Relaxed structures: GaAlN2

The Al and Ga atoms of GaAlN2 were arranged in different patterns on the sites that they share. All patterns used one cell of 16 atoms with 8 of these sites, and the atoms and the lattice relaxed.

GaAlN2 (P3m1), P3m1 order with 25% unlike pairs, relaxed in PBE (VASP):
{"group": "P3m1", "cell": {"a": 3.173, "c": 10.276}, "sites": [["Al", "1a", 0, 0, 0.2524], ["Al", "1c", "2/3", "1/3", 0.4952], ["Ga", "1a", 0, 0, 0.7459], ["Ga", "1c", "2/3", "1/3", 0.0028], ["N", "1a", 0, 0, 0.4381], ["N", "1a", 0, 0, 0.9385], ["N", "1c", "2/3", "1/3", 0.1961], ["N", "1c", "2/3", "1/3", 0.6809]]}
